Tetragonal Ti3Co2Cu from first principles

The starting structure is a calculated one from the Alexandria database (agm003435748).

r2SCAN: meta-GGA DFT (our DFT code), gave the structure
HSE06: hybrid DFT (our DFT code), relaxed for itself
PBEsol: plane-wave DFT (Quantum ESPRESSO), relaxed for itself
HSEsol: hybrid DFT (our DFT code), relaxed for itself

Computing times, on virtual CPUs of a shared AMD EPYC server
Method | k-points | One run
r2SCAN (our DFT code) | 13×13×5 | 44 s on 1 CPU
r2SCAN (VASP) | 13×13×5 | not given
PBEsol (Quantum ESPRESSO) | 13×13×5 | not given
rMS-RPBEl (VASP) | 13×13×5 | not given
r2SCAN (our DFT code, second run) | 13×13×5 | 70 s on 1 CPU
HSEsol (our DFT code) | 11×11×4 | 36 s on 6 CPUs
HSE06 (our DFT code) | 11×11×4 | 46 s on 6 CPUs
One run is the wall time to compute the 6-atom cell from scratch, at fixed geometry with those k-points, plus any analysis of its bands, orbitals and charges, which differs between methods.

The properties listed below are for a state with no moment on Co. HSE06 tends to make a metal's bands too wide and its moments too large, so a GGA is often nearer to measurement. HSEsol tends to make a metal's bands too wide and its moments too large, so a GGA is often nearer to measurement. HSEsol is HSE06's screened hybrid on PBEsol in place of PBE. The density of states is a broadened average over interpolated bands, and can be 20% or more from the value at the Fermi level itself. The k-mesh alone can make changes of about 3% in the density of states, so its trend here is hardly resolved.

The crystal is tetragonal (P4/mmm). Its primitive cell in POSCAR format:
Ti3Co2Cu
1.0
0 2.9692 0
0 0 2.9692
9.0484 0 0
Ti Co Cu
3 2 1
Direct
0 0 0
0 0 0.3232
0 0 0.6768
0.5 0.5 0.1606
0.5 0.5 0.8394
0.5 0.5 0.5

Method | Formation energy (eV/atom) | Volume per atom (Å³) | Density of states at E_F (states/eV per atom) | Highest phonon at Γ (cm⁻¹)
r2SCAN | −0.206 | 13.30 | 1.16 | n/a
HSE06 | −0.034 | 13.24 | 0.74 | 259
PBEsol | −0.281 | 13.03 | 1.18 | n/a
HSEsol | n/a | 12.87 | 0.84 | n/a

It has no band gap in r2SCAN, and the states at the Fermi level are mainly Ti d and Co d. It has none in HSEsol or HSE06 either. The force field EAM disagrees on the volume per atom, giving 14.36 Å³. The machine-learned potential MACE-MPA-0 has no result, as it relaxes the parent to another structure.

At 0 K, HSEsol finds it unstable against strain.